Relaxed structures from a DFT study of interstitial Zn in Si3N4 (P63/m)

They can include metastable forms and reference structures, such as a clean host or a free molecule. Learned potentials proposed many of the starting structures, and made any amorphous part.

A periodic cell (N48Si36Zn, charge +2), relaxed in r2SCAN:
85
Lattice="3.8028 -6.5866 5.8122 -7.6055 0 5.8122 -3.8028 -6.5866 -5.8122" pbc="T T T"
N -2.787 -8.791 -2.169
N -6.227 -6.388 -2.171
N -2.426 -4.606 -2.169
N -1.026 -11.021 -0.708
Si -3.608 -9.265 -0.717
N -5.199 -8.576 -0.721
N -9.044 -6.798 -0.708
N -1.411 -6.804 -0.719
Si -6.229 -5.44 -0.718
Si -1.606 -5.082 -0.716
N -4.836 -4.408 -0.721
N -1.376 -1.969 -0.709
Si -0.217 -10.513 0.744
N -7.624 -8.791 0.746
N -2.792 -8.767 0.732
N -0.009 -8.794 0.746
Si -6.021 -8.117 0.731
Si -9.007 -7.75 0.745
Si -1.396 -7.746 0.732
N -6.205 -6.397 0.73
N -2.447 -4.623 0.732
Si -4.028 -3.925 0.732
N -3.812 -2.2 0.746
Si -2.219 -1.52 0.743
Si -2.407 -12.029 2.195
Si -5.363 -11.588 2.198
N -3.784 -10.979 2.189
N -1.016 -11.012 2.192
Si -3.59 -9.254 2.184
N -5.195 -8.595 2.181
N -9.041 -6.81 2.194
N -1.394 -6.792 2.183
Si -6.228 -5.463 2.182
Si 1.283 -5.438 2.197
Si -9.222 -5.097 2.196
Si -1.625 -5.072 2.184
N -7.625 -4.432 2.19
N -4.855 -4.402 2.182
N -0.035 -4.377 2.189
Si -7.363 -2.759 2.198
Si 0.187 -2.661 2.196
N -1.389 -1.965 2.192
Si -0.215 -10.511 3.643
N -7.626 -8.803 3.626
N -2.788 -8.762 3.639
N 0.005 -8.792 3.626
Si -6.028 -8.126 3.627
Si -9.005 -7.755 3.645
Si -1.383 -7.749 3.629
N -6.202 -6.402 3.638
N 1.386 -6.38 3.648
N -2.453 -4.624 3.638
Si -4.033 -3.913 3.628
N -3.822 -2.19 3.626
Si -2.224 -1.522 3.644
N -6.228 -11.205 3.651
Si -7.813 -10.507 3.675
Si 1.574 -8.102 3.674
N -6.6 -2.202 3.652
Si -5.205 -1.176 3.674
Si -5.391 -11.656 5.114
N -3.804 -10.983 5.102
Si -3.605 -9.273 5.077
N -5.191 -8.571 5.086
N -1.417 -6.801 5.088
Si -6.236 -5.439 5.077
Si 1.357 -5.43 5.111
Si -1.601 -5.077 5.077
N -7.618 -4.412 5.103
N -4.837 -4.415 5.086
N -0.02 -4.394 5.101
Si -7.409 -2.701 5.114
N -2.817 -8.739 6.549
Si -6.043 -8.125 6.516
Si -1.376 -7.763 6.518
N -6.165 -6.389 6.55
N -2.459 -4.662 6.549
Si -4.024 -3.9 6.516
N -6.226 -11.186 6.558
N 1.371 -6.388 6.556
N -6.586 -2.21 6.558
Zn -3.817 -6.595 7.79
N -5.077 -8.404 8
N -1.621 -6.786 8
N -4.746 -4.597 8.001

A periodic cell (N48Si36Zn), relaxed in r2SCAN:
85
Lattice="3.8028 -6.5866 5.8122 -7.6055 0 5.8122 -3.8028 -6.5866 -5.8122" pbc="T T T"
N -2.789 -8.756 -2.183
N -6.185 -6.382 -2.182
N -2.433 -4.627 -2.182
N -1.028 -11.004 -0.747
Si -3.595 -9.258 -0.73
N -5.176 -8.556 -0.731
N -9.013 -6.783 -0.746
N -1.413 -6.795 -0.73
Si -6.218 -5.434 -0.73
Si -1.595 -5.074 -0.73
N -4.819 -4.415 -0.731
N -1.365 -1.979 -0.747
Si -0.217 -10.511 0.714
N -7.606 -8.771 0.714
N -2.786 -8.762 0.721
N -0.012 -8.792 0.714
Si -6.011 -8.104 0.72
Si -8.992 -7.734 0.714
Si -1.387 -7.744 0.72
N -6.193 -6.384 0.721
N -2.43 -4.622 0.721
Si -4.011 -3.919 0.72
N -3.79 -2.204 0.713
Si -2.199 -1.522 0.714
Si -2.419 -12.028 2.171
Si -5.369 -11.634 2.178
N -3.783 -10.968 2.171
N -1.015 -11.011 2.17
Si -3.587 -9.252 2.178
N -5.172 -8.55 2.172
N -9.027 -6.793 2.169
N -1.42 -6.794 2.172
Si -6.217 -5.444 2.177
Si 1.347 -5.423 2.177
Si -9.206 -5.068 2.172
Si -1.605 -5.07 2.178
N -7.606 -4.417 2.171
N -4.817 -4.422 2.172
N -0.021 -4.381 2.172
Si -7.388 -2.711 2.178
Si 0.215 -2.67 2.171
N -1.368 -1.962 2.169
N -6.172 -11.081 3.629
Si -7.821 -10.469 3.626
Si -0.215 -10.511 3.625
N -7.606 -8.762 3.631
N -2.787 -8.753 3.633
N -0.018 -8.795 3.63
Si -6.005 -8.111 3.631
Si 1.568 -8.128 3.625
Si -8.994 -7.735 3.625
Si -1.383 -7.734 3.631
N -6.185 -6.386 3.633
N 1.273 -6.394 3.628
N -2.437 -4.626 3.634
Si -4.021 -3.919 3.631
N -6.508 -2.292 3.628
N -3.784 -2.208 3.631
Si -2.201 -1.52 3.625
Si -5.156 -1.167 3.625
Si -5.381 -11.634 5.078
N -3.788 -10.971 5.091
Si -3.585 -9.252 5.089
N -5.17 -8.549 5.091
N -1.421 -6.792 5.091
Si -6.218 -5.445 5.089
Si 1.357 -5.432 5.078
Si -1.605 -5.068 5.089
N -7.605 -4.41 5.091
N -4.817 -4.425 5.092
N -0.014 -4.385 5.09
Si -7.383 -2.699 5.078
N -6.237 -11.213 6.524
Si -6.024 -8.128 6.538
Si -1.358 -7.743 6.538
N 1.42 -6.384 6.524
Si -4.024 -3.896 6.538
N -6.59 -2.169 6.524
N -2.776 -8.757 6.551
N -6.195 -6.394 6.551
N -2.438 -4.616 6.552
N -5.227 -8.671 7.987
N -1.282 -6.782 7.987
N -4.893 -4.315 7.988
Zn -3.804 -6.587 8.785

A periodic cell (N48Si36Zn, charge -2), relaxed in r2SCAN:
85
Lattice="3.8028 -6.5866 5.8122 -7.6055 0 5.8122 -3.8028 -6.5866 -5.8122" pbc="T T T"
N -2.804 -8.74 -2.178
N -6.173 -6.378 -2.182
N -2.428 -4.637 -2.162
N -1.362 -1.985 -0.768
N -1.072 -10.993 -0.699
Si -3.593 -9.256 -0.731
N -5.175 -8.545 -0.731
N -8.968 -6.757 -0.734
N -1.407 -6.811 -0.738
Si -6.197 -5.429 -0.719
Si -1.589 -5.092 -0.727
N -4.79 -4.437 -0.731
Si -0.215 -10.517 0.703
N -7.61 -8.758 0.681
N -0.065 -8.8 0.687
N -2.814 -8.74 0.722
Si -6.016 -8.086 0.722
Si -8.989 -7.703 0.73
Si -1.408 -7.746 0.713
N -6.2 -6.366 0.731
N -2.431 -4.632 0.724
Si -4.013 -3.92 0.724
N -3.783 -2.204 0.719
Si -2.191 -1.532 0.7
N -3.748 -10.969 2.136
Si 1.323 -5.42 2.139
Si -2.396 -12.025 2.165
Si -5.349 -11.616 2.21
N -0.99 -11.02 2.179
Si -3.607 -9.248 2.172
N -5.178 -8.54 2.157
N -8.98 -6.765 2.188
N -1.433 -6.798 2.177
Si -6.268 -5.384 2.187
Si -1.617 -5.074 2.186
Si -9.154 -4.988 2.181
N -4.8 -4.437 2.172
N -0.046 -4.381 2.183
N -7.588 -4.281 2.201
Si 0.225 -2.672 2.182
N -1.364 -1.965 2.162
Si -7.758 -10.84 3.587
Si -0.196 -10.515 3.631
N -7.624 -8.897 3.604
N -2.814 -8.745 3.625
Si -6.059 -8.189 3.626
Si 1.546 -8.149 3.593
Si -8.942 -7.792 3.617
Si -1.408 -7.74 3.64
N -6.231 -6.411 3.616
N 1.315 -6.396 3.605
N -2.438 -4.626 3.643
Si -4.027 -3.918 3.624
N -3.755 -2.209 3.623
Si -2.184 -1.516 3.619
N -5.961 -10.888 3.663
N -0.056 -8.795 3.669
N -6.419 -2.319 3.728
Si -5.126 -1.173 3.666
Si -5.328 -11.606 5.091
N -3.739 -10.964 5.117
Si -3.586 -9.246 5.102
N -5.173 -8.532 5.103
N -1.407 -6.777 5.091
Si -6.223 -5.475 5.075
Si 1.36 -5.437 5.077
Si -1.611 -5.058 5.106
N -4.806 -4.46 5.07
N -7.6 -4.419 5.124
N -0.019 -4.386 5.085
Si -7.359 -2.706 5.093
N -6.234 -11.233 6.515
N -2.727 -8.773 6.503
Si -6.081 -8.159 6.527
Si -1.36 -7.74 6.54
N -6.244 -6.422 6.538
N 1.407 -6.4 6.526
Si -4.052 -3.884 6.523
N -6.604 -2.131 6.547
N -2.443 -4.603 6.572
N -4.991 -4.271 7.89
N -5.446 -8.877 7.953
Si -3.648 -8.927 8.029
N -1.312 -6.783 8.013
Zn -3.801 -6.589 8.706

A periodic cell (N48Si36Zn, charge -4), relaxed in r2SCAN:
85
Lattice="3.8028 -6.5866 5.8122 -7.6055 0 5.8122 -3.8028 -6.5866 -5.8122" pbc="T T T"
N -2.807 -8.749 -2.167
N -6.17 -6.375 -2.17
N -2.442 -4.656 -2.179
N -1.079 -10.96 -0.737
Si -3.62 -9.241 -0.716
N -5.187 -8.521 -0.743
N -1.457 -6.804 -0.723
N -8.962 -6.744 -0.696
Si -6.211 -5.425 -0.738
Si -1.604 -5.081 -0.721
N -4.801 -4.413 -0.744
N -1.368 -2.087 -0.681
Si -0.255 -10.519 0.733
N -2.805 -8.764 0.736
N -0.02 -8.804 0.693
N -7.595 -8.727 0.708
Si -6.002 -8.097 0.714
Si -1.395 -7.752 0.731
Si -8.989 -7.72 0.704
N -6.148 -6.373 0.716
N -2.419 -4.656 0.736
Si -3.985 -3.936 0.709
N -3.756 -2.244 0.667
Si -2.178 -1.541 0.717
N -7.609 -4.477 2.14
Si -2.535 -12.032 2.181
N -3.906 -11.006 2.201
N -1.066 -10.992 2.187
Si -3.609 -9.325 2.195
N -5.164 -8.521 2.171
N -9.053 -6.803 2.183
N -1.436 -6.802 2.163
Si -6.191 -5.447 2.171
Si -9.22 -5.081 2.178
Si -1.528 -5.069 2.186
N -4.798 -4.428 2.16
N 0.065 -4.433 2.16
Si -7.379 -2.772 2.151
Si 0.238 -2.735 2.171
N -1.368 -1.991 2.194
Si -0.194 -10.439 3.61
N -2.737 -8.772 3.618
N 0.103 -8.757 3.604
Si -5.991 -8.096 3.627
Si 1.908 -7.87 3.62
Si -9.019 -7.73 3.634
Si -1.268 -7.731 3.624
N -6.158 -6.374 3.622
N -2.435 -4.599 3.611
Si -4.042 -3.855 3.634
N -6.492 -2.499 3.619
N -3.867 -2.158 3.645
Si -2.274 -1.521 3.619
Si -5.447 -1.016 3.556
N -6.213 -11.014 3.718
Si -7.832 -10.405 3.654
N -7.602 -8.7 3.665
N 0.977 -6.352 3.742
Si -5.395 -11.614 5.098
N -3.783 -10.959 5.112
Si -3.547 -9.244 5.072
N -5.139 -8.542 5.063
N -1.474 -6.793 5.088
Si -6.222 -5.457 5.1
Si 1.302 -5.411 5.105
Si -1.625 -5.048 5.087
N -7.617 -4.45 5.096
N -4.828 -4.419 5.101
N -0.047 -4.346 5.138
Si -7.384 -2.74 5.079
N -2.723 -8.804 6.542
Si -6.013 -8.15 6.518
Si -1.302 -7.766 6.513
N -6.25 -6.434 6.5
N 1.474 -6.384 6.53
N -2.434 -4.503 6.486
Si -4.024 -3.851 6.539
N -6.58 -2.172 6.517
N -6.27 -11.222 6.554
N -5.195 -8.751 7.898
N -0.976 -6.825 7.876
Si -1.907 -5.307 7.996
N -4.917 -4.092 7.999
Si -5.961 -5.576 8.06
Zn -3.803 -6.591 8.712

A periodic cell (N48Si36Zn, charge -3, atomic moments summing to 0.4 μB), relaxed in r2SCAN:
85
Lattice="3.8028 -6.5866 5.8122 -7.6055 0 5.8122 -3.8028 -6.5866 -5.8122" pbc="T T T"
N -2.806 -8.752 -2.177
N -6.167 -6.377 -2.165
N -2.443 -4.65 -2.177
N -1.08 -10.967 -0.733
Si -3.619 -9.243 -0.718
N -5.188 -8.529 -0.738
N -8.97 -6.753 -0.721
N -1.446 -6.798 -0.726
Si -6.204 -5.423 -0.732
Si -1.6 -5.073 -0.729
N -4.801 -4.404 -0.74
N -1.351 -2.026 -0.705
Si -0.252 -10.517 0.732
N -7.603 -8.756 0.725
N -2.804 -8.773 0.733
N -0.023 -8.8 0.682
Si -6.006 -8.104 0.722
Si -1.402 -7.754 0.724
Si -8.985 -7.721 0.708
N -6.16 -6.379 0.718
N -2.418 -4.649 0.731
Si -3.987 -3.934 0.711
N -3.754 -2.244 0.663
Si -2.183 -1.524 0.702
N 0.029 -4.405 2.148
Si -7.384 -2.755 2.135
Si -2.516 -12.029 2.185
N -3.906 -11.021 2.211
N -1.065 -10.981 2.189
Si -3.612 -9.329 2.191
N -5.163 -8.527 2.17
N -9.042 -6.793 2.176
N -1.439 -6.801 2.158
Si -6.193 -5.453 2.177
Si 1.458 -5.516 2.235
Si -9.212 -5.062 2.181
Si -1.559 -5.076 2.181
N -7.594 -4.462 2.163
N -4.799 -4.425 2.169
Si 0.217 -2.699 2.167
N -1.376 -1.977 2.182
Si -0.191 -10.435 3.613
N -2.738 -8.783 3.615
N -7.617 -8.716 3.642
N 0.103 -8.743 3.594
Si -5.999 -8.116 3.624
Si 1.857 -7.882 3.58
Si -9.018 -7.724 3.628
Si -1.287 -7.735 3.62
N -6.169 -6.384 3.629
N -2.427 -4.614 3.623
Si -4.02 -3.892 3.638
N -6.529 -2.332 3.596
Si -2.244 -1.514 3.623
Si -5.261 -1.075 3.57
N -6.183 -10.956 3.729
Si -7.827 -10.423 3.669
N 0.966 -6.333 3.723
N -3.832 -2.186 3.656
Si -5.393 -11.606 5.102
N -3.78 -10.964 5.123
Si -3.551 -9.246 5.073
N -5.135 -8.527 5.066
N -1.466 -6.802 5.088
Si -6.226 -5.456 5.097
Si 1.304 -5.404 5.108
Si -1.619 -5.067 5.103
N -7.608 -4.421 5.08
N -4.835 -4.415 5.094
N -0.049 -4.346 5.142
Si -7.382 -2.704 5.07
N -2.722 -8.797 6.537
Si -6.016 -8.157 6.515
Si -1.304 -7.773 6.51
N -6.241 -6.424 6.526
N 1.466 -6.376 6.529
N -2.452 -4.564 6.51
Si -4.026 -3.887 6.547
N -6.573 -2.176 6.523
N -6.274 -11.237 6.551
N -5.226 -8.809 7.887
N -0.966 -6.845 7.895
Si -1.857 -5.295 8.037
N -4.88 -4.258 8.021
Zn -3.803 -6.589 8.712

A periodic cell (N48Si36Zn, charge -1, atomic moments summing to 0.3 μB), relaxed in r2SCAN:
85
Lattice="3.8028 -6.5866 5.8122 -7.6055 0 5.8122 -3.8028 -6.5866 -5.8122" pbc="T T T"
N -2.796 -8.753 -2.18
N -6.177 -6.381 -2.183
N -2.433 -4.635 -2.18
N -1.049 -10.97 -0.725
Si -3.596 -9.259 -0.729
N -5.178 -8.551 -0.732
N -8.969 -6.779 -0.723
N -1.422 -6.797 -0.73
Si -6.218 -5.436 -0.729
Si -1.594 -5.075 -0.728
N -4.812 -4.425 -0.729
N -1.385 -2.01 -0.732
Si -0.217 -10.503 0.721
N -7.602 -8.773 0.716
N -2.793 -8.752 0.722
N -0.013 -8.786 0.717
Si -6.011 -8.102 0.72
Si -8.985 -7.734 0.721
Si -1.388 -7.741 0.722
N -6.183 -6.381 0.723
N -2.428 -4.627 0.725
Si -4.009 -3.918 0.722
N -3.796 -2.203 0.715
Si -2.204 -1.527 0.719
Si -2.418 -12.026 2.171
Si -5.378 -11.639 2.17
N -3.783 -10.971 2.163
N -1.013 -11.005 2.177
Si -3.593 -9.256 2.175
N -5.173 -8.543 2.172
N -9.02 -6.793 2.179
N -1.429 -6.796 2.176
Si -6.22 -5.434 2.175
Si 1.386 -5.443 2.167
Si -9.197 -5.062 2.172
Si -1.591 -5.07 2.179
N -7.603 -4.399 2.164
N -4.809 -4.424 2.173
N -0.001 -4.395 2.168
Si -7.397 -2.672 2.169
Si 0.218 -2.682 2.173
N -1.373 -1.977 2.175
N -6.142 -11.053 3.626
Si -7.814 -10.506 3.636
Si -0.21 -10.508 3.63
N -7.608 -8.778 3.64
N -2.79 -8.759 3.628
N -0.02 -8.793 3.642
Si -6.013 -8.116 3.632
Si 1.575 -8.125 3.635
Si -8.991 -7.744 3.629
Si -1.385 -7.738 3.634
N -6.192 -6.384 3.625
N 1.264 -6.395 3.631
N -2.43 -4.614 3.629
Si -4.02 -3.909 3.632
N -6.509 -2.309 3.629
N -3.802 -2.196 3.637
Si -2.212 -1.521 3.626
Si -5.189 -1.147 3.638
Si -5.385 -11.641 5.076
N -3.789 -10.978 5.088
Si -3.586 -9.261 5.084
N -5.171 -8.55 5.09
N -1.424 -6.79 5.089
Si -6.227 -5.443 5.084
Si 1.369 -5.436 5.077
Si -1.599 -5.063 5.086
N -7.609 -4.404 5.088
N -4.817 -4.426 5.089
N -0.007 -4.388 5.089
Si -7.386 -2.69 5.076
N -6.238 -11.214 6.527
N -2.754 -8.794 6.53
Si -6.023 -8.123 6.541
Si -1.369 -7.741 6.54
N -6.243 -6.399 6.527
N 1.424 -6.387 6.528
N -2.418 -4.58 6.537
Si -4.022 -3.901 6.541
N -6.592 -2.164 6.528
N -5.267 -8.711 7.991
N -1.264 -6.782 7.986
N -4.899 -4.281 7.988
Zn -3.803 -6.589 8.709

A periodic cell (N48Si36Zn, charge +1, atomic moments summing to 0.7 μB), relaxed in r2SCAN:
85
Lattice="3.8028 -6.5866 5.8122 -7.6055 0 5.8122 -3.8028 -6.5866 -5.8122" pbc="T T T"
N -2.789 -8.779 -2.168
N -6.218 -6.392 -2.168
N -2.436 -4.615 -2.168
N -1.03 -11.014 -0.719
Si -3.603 -9.271 -0.717
N -5.19 -8.573 -0.717
N -9.033 -6.798 -0.719
N -1.415 -6.798 -0.718
Si -6.236 -5.441 -0.717
Si -1.604 -5.075 -0.717
N -4.839 -4.416 -0.718
N -1.38 -1.975 -0.719
Si -0.227 -10.517 0.738
N -7.617 -8.774 0.736
N -2.797 -8.765 0.733
N -0.027 -8.799 0.735
Si -6.017 -8.112 0.734
Si -9.004 -7.742 0.738
Si -1.4 -7.745 0.734
N -6.201 -6.392 0.733
N -2.445 -4.63 0.733
Si -4.026 -3.929 0.734
N -3.8 -2.214 0.736
Si -2.212 -1.528 0.738
Si -2.421 -12.033 2.191
Si -5.369 -11.62 2.193
N -3.789 -10.974 2.19
N -1.023 -11.016 2.191
Si -3.595 -9.256 2.188
N -5.191 -8.577 2.189
N -9.038 -6.803 2.191
N -1.412 -6.797 2.188
Si -6.228 -5.456 2.188
Si 1.314 -5.43 2.193
Si -9.22 -5.084 2.191
Si -1.621 -5.076 2.188
N -7.619 -4.428 2.19
N -4.842 -4.413 2.188
N -0.035 -4.385 2.19
Si -7.388 -2.737 2.193
Si 0.197 -2.67 2.191
N -1.382 -1.969 2.191
N -6.246 -11.209 3.636
Si -0.224 -10.512 3.644
N -7.616 -8.783 3.641
N -2.798 -8.761 3.645
N -0.02 -8.794 3.641
Si -6.021 -8.115 3.64
Si -9.002 -7.747 3.644
Si -1.396 -7.746 3.64
N -6.197 -6.394 3.644
N 1.397 -6.395 3.636
N -2.448 -4.633 3.645
Si -4.027 -3.925 3.64
N -6.594 -2.183 3.636
N -3.808 -2.21 3.641
Si -2.218 -1.528 3.644
Si -7.833 -10.487 3.653
Si 1.565 -8.13 3.653
Si -5.176 -1.169 3.653
Si -5.406 -11.66 5.098
N -3.815 -10.985 5.096
Si -3.603 -9.272 5.091
N -5.189 -8.568 5.098
N -1.421 -6.8 5.098
Si -6.238 -5.441 5.091
Si 1.367 -5.442 5.098
Si -1.603 -5.074 5.091
N -7.615 -4.4 5.096
N -4.835 -4.42 5.098
N -0.013 -4.402 5.096
Si -7.404 -2.685 5.098
N -6.241 -11.205 6.547
Si -6.051 -8.14 6.535
Si -1.359 -7.76 6.535
N 1.391 -6.393 6.548
Si -4.034 -3.887 6.535
N -6.592 -2.19 6.548
N -2.79 -8.768 6.555
N -6.209 -6.397 6.555
N -2.446 -4.622 6.556
Zn -3.815 -6.596 7.795
N -5.188 -8.585 7.998
N -1.405 -6.79 7.999
N -4.85 -4.412 7.999

A periodic cell (N48Si36Zn, charge +2), relaxed in r2SCAN:
85
Lattice="3.8028 -6.5866 5.8122 -7.6055 0 5.8122 -3.8028 -6.5866 -5.8122" pbc="T T T"
N -2.792 -8.742 -2.185
N -6.196 -6.369 -2.186
N -2.438 -4.602 -2.186
N -1.014 -10.988 -0.724
Si -3.589 -9.232 -0.733
N -5.193 -8.572 -0.737
N -9.034 -6.783 -0.722
N -1.39 -6.769 -0.736
Si -6.222 -5.434 -0.733
Si -1.618 -5.05 -0.733
N -4.848 -4.377 -0.736
N -1.383 -1.943 -0.724
Si -0.209 -10.486 0.726
N -7.624 -8.785 0.708
N 0.011 -8.769 0.709
N -2.785 -8.736 0.721
Si -6.028 -8.105 0.708
Si -9 -7.733 0.727
Si -1.375 -7.727 0.71
N -6.194 -6.379 0.72
N -2.448 -4.6 0.721
Si -4.026 -3.883 0.709
N -3.819 -2.162 0.709
Si -2.221 -1.496 0.726
Si -2.42 -12 2.178
Si -5.386 -11.627 2.196
N -3.796 -10.954 2.191
N -1.027 -10.969 2.176
Si -3.604 -9.244 2.159
N -5.193 -8.55 2.168
N -9.008 -6.782 2.176
N -1.408 -6.779 2.169
Si -6.225 -5.414 2.157
Si 1.36 -5.408 2.196
Si -9.203 -5.06 2.179
Si -1.598 -5.056 2.159
N -7.608 -4.391 2.191
N -4.83 -4.386 2.168
N -0.02 -4.37 2.189
Si -7.402 -2.677 2.197
Si 0.197 -2.655 2.178
N -1.393 -1.966 2.174
N -6.222 -11.16 3.642
Si -7.823 -10.495 3.638
Si -0.215 -10.491 3.627
N -7.619 -8.774 3.637
N 0 -8.768 3.638
N -2.83 -8.675 3.636
Si -6.047 -8.121 3.602
Si 1.592 -8.085 3.638
Si -9.003 -7.724 3.627
Si -1.355 -7.734 3.604
N -6.111 -6.37 3.635
N 1.374 -6.367 3.64
N -2.477 -4.669 3.634
Si -4.027 -3.86 3.6
N -6.579 -2.185 3.641
N -3.813 -2.171 3.638
Si -2.211 -1.5 3.625
Si -5.201 -1.134 3.639
Zn -3.829 -6.57 4.614
Si -5.413 -11.655 5.092
N -3.814 -10.989 5.084
Si -3.563 -9.312 5.102
N -5.088 -8.401 5.08
N -1.588 -6.764 5.081
Si -6.308 -5.415 5.102
Si 1.396 -5.418 5.09
Si -1.561 -4.99 5.101
N -4.754 -4.553 5.076
N -7.632 -4.358 5.083
N 0.017 -4.369 5.083
Si -7.413 -2.639 5.091
N -6.223 -11.171 6.54
N -2.789 -8.768 6.55
N -6.223 -6.358 6.548
N 1.385 -6.362 6.538
N -2.417 -4.586 6.549
N -6.588 -2.179 6.539
Si -6.023 -8.077 6.565
Si -1.402 -7.733 6.566
Si -4.007 -3.906 6.563
N -5.172 -8.533 7.997
N -1.433 -6.769 7.999
N -4.826 -4.412 7.996

A periodic cell (N48Si36Zn, charge +1, atomic moments summing to 0.7 μB), relaxed in r2SCAN:
85
Lattice="3.8028 -6.5866 5.8122 -7.6055 0 5.8122 -3.8028 -6.5866 -5.8122" pbc="T T T"
N -2.774 -8.772 -2.183
N -6.208 -6.388 -2.183
N -2.426 -4.605 -2.183
N -1.019 -11.004 -0.735
Si -3.589 -9.261 -0.73
N -5.173 -8.561 -0.729
N -9.018 -6.792 -0.735
N -1.41 -6.789 -0.729
Si -6.224 -5.438 -0.73
Si -1.596 -5.068 -0.73
N -4.826 -4.416 -0.729
N -1.371 -1.97 -0.735
Si -0.212 -10.503 0.725
N -7.607 -8.781 0.724
N -2.779 -8.762 0.72
N -0.002 -8.787 0.723
Si -6.011 -8.11 0.721
Si -8.988 -7.741 0.725
Si -1.381 -7.74 0.721
N -6.197 -6.388 0.72
N -2.432 -4.615 0.72
Si -4.016 -3.915 0.721
N -3.799 -2.198 0.723
Si -2.208 -1.522 0.725
Si -2.412 -12.027 2.176
Si -5.363 -11.622 2.164
N -3.782 -10.972 2.175
N -1.013 -11.011 2.174
Si -3.585 -9.252 2.173
N -5.18 -8.572 2.174
N -9.028 -6.794 2.174
N -1.397 -6.79 2.173
Si -6.218 -5.445 2.173
Si 1.336 -5.424 2.164
Si -9.208 -5.075 2.176
Si -1.605 -5.068 2.173
N -7.609 -4.415 2.174
N -4.832 -4.405 2.174
N -0.017 -4.379 2.175
Si -7.381 -2.721 2.164
Si 0.211 -2.665 2.176
N -1.368 -1.961 2.174
N -6.233 -11.19 3.624
Si -7.831 -10.454 3.638
Si -0.218 -10.512 3.63
N -7.602 -8.76 3.628
N -2.79 -8.753 3.628
N -0.022 -8.793 3.628
Si -6.003 -8.102 3.626
Si 1.559 -8.145 3.637
Si -8.993 -7.731 3.63
Si -1.392 -7.737 3.626
N -6.183 -6.383 3.628
N 1.397 -6.393 3.624
N -2.434 -4.629 3.628
Si -4.013 -3.927 3.626
N -6.573 -2.183 3.624
N -3.784 -2.212 3.628
Si -2.197 -1.522 3.63
Si -5.136 -1.167 3.637
Si -5.385 -11.648 5.089
N -3.799 -10.977 5.08
Si -3.591 -9.26 5.078
N -5.179 -8.565 5.083
N -1.403 -6.792 5.083
Si -6.222 -5.437 5.078
Si 1.37 -5.429 5.089
Si -1.595 -5.069 5.078
N -7.605 -4.398 5.079
N -4.827 -4.409 5.083
N -0.004 -4.391 5.08
Si -7.393 -2.689 5.089
N -6.229 -11.199 6.532
N -2.784 -8.76 6.538
Si -6.021 -8.114 6.527
Si -1.373 -7.747 6.527
N -6.193 -6.385 6.538
N 1.403 -6.385 6.532
N -2.432 -4.621 6.538
Si -4.015 -3.905 6.527
N -6.582 -2.182 6.532
N -5.173 -8.57 7.992
N -1.401 -6.785 7.992
N -4.833 -4.412 7.993
Zn -3.804 -6.588 8.796

A periodic cell (N48Si36Zn), relaxed in r2SCAN:
85
Lattice="3.8028 -6.5866 5.8122 -7.6055 0 5.8122 -3.8028 -6.5866 -5.8122" pbc="T T T"
Zn -3.813 -6.56 -5.12
N -2.797 -8.731 -2.204
N -6.197 -6.361 -2.204
N -2.445 -4.601 -2.203
N -1.067 -10.94 -0.734
Si -3.604 -9.227 -0.744
N -5.186 -8.524 -0.744
N -8.972 -6.755 -0.733
N -1.43 -6.774 -0.744
Si -6.223 -5.415 -0.744
Si -1.612 -5.053 -0.744
N -4.824 -4.395 -0.744
N -1.397 -1.999 -0.733
Si -0.223 -10.454 0.715
N -7.602 -8.765 0.714
N -2.801 -8.733 0.713
N -0.013 -8.744 0.714
Si -6.017 -8.081 0.712
Si -8.979 -7.728 0.714
Si -1.398 -7.714 0.712
N -6.196 -6.357 0.712
N -2.442 -4.605 0.713
Si -4.025 -3.898 0.713
N -3.824 -2.184 0.714
Si -2.238 -1.508 0.714
Si -2.467 -11.987 2.167
Si -5.422 -11.631 2.172
N -3.835 -10.943 2.178
N -1.064 -10.942 2.161
Si -3.605 -9.231 2.169
N -5.187 -8.53 2.166
N -8.978 -6.757 2.162
N -1.425 -6.772 2.166
Si -6.227 -5.413 2.168
Si 1.378 -5.425 2.171
Si -1.608 -5.051 2.169
Si -9.182 -5.02 2.168
N -7.595 -4.357 2.176
N -4.829 -4.391 2.167
N -0.011 -4.394 2.177
Si 0.21 -2.687 2.167
Si -7.396 -2.639 2.172
N -1.397 -1.995 2.162
N -6.247 -11.183 3.635
Si -7.833 -10.476 3.626
Si -0.225 -10.474 3.615
N -7.616 -8.761 3.619
N -0.009 -8.759 3.62
N -2.794 -8.734 3.619
Si -6.022 -8.085 3.619
Si 1.584 -8.09 3.627
Si -8.993 -7.716 3.614
Si -1.392 -7.718 3.619
N -6.202 -6.364 3.619
N 1.403 -6.364 3.635
N -2.444 -4.597 3.619
Si -4.026 -3.892 3.619
N -3.816 -2.174 3.62
N -6.595 -2.148 3.635
Si -2.223 -1.504 3.615
Si -5.191 -1.127 3.627
Si -5.378 -11.605 5.075
N -3.788 -10.948 5.066
Si -3.594 -9.229 5.075
N -5.181 -8.529 5.07
N -1.43 -6.768 5.069
Si -6.229 -5.422 5.074
Si 1.332 -5.401 5.076
Si -1.615 -5.044 5.075
N -7.621 -4.395 5.065
N -4.831 -4.399 5.07
N -0.03 -4.352 5.066
Si -7.395 -2.69 5.075
N -6.166 -11.042 6.528
N -2.791 -8.73 6.529
Si -6.017 -8.093 6.528
Si -1.386 -7.71 6.528
N -6.198 -6.367 6.528
N 1.231 -6.365 6.528
N -2.45 -4.598 6.529
Si -4.035 -3.891 6.529
N -6.512 -2.293 6.528
N -5.178 -8.522 7.989
N -1.435 -6.768 7.989
N -4.827 -4.404 7.988
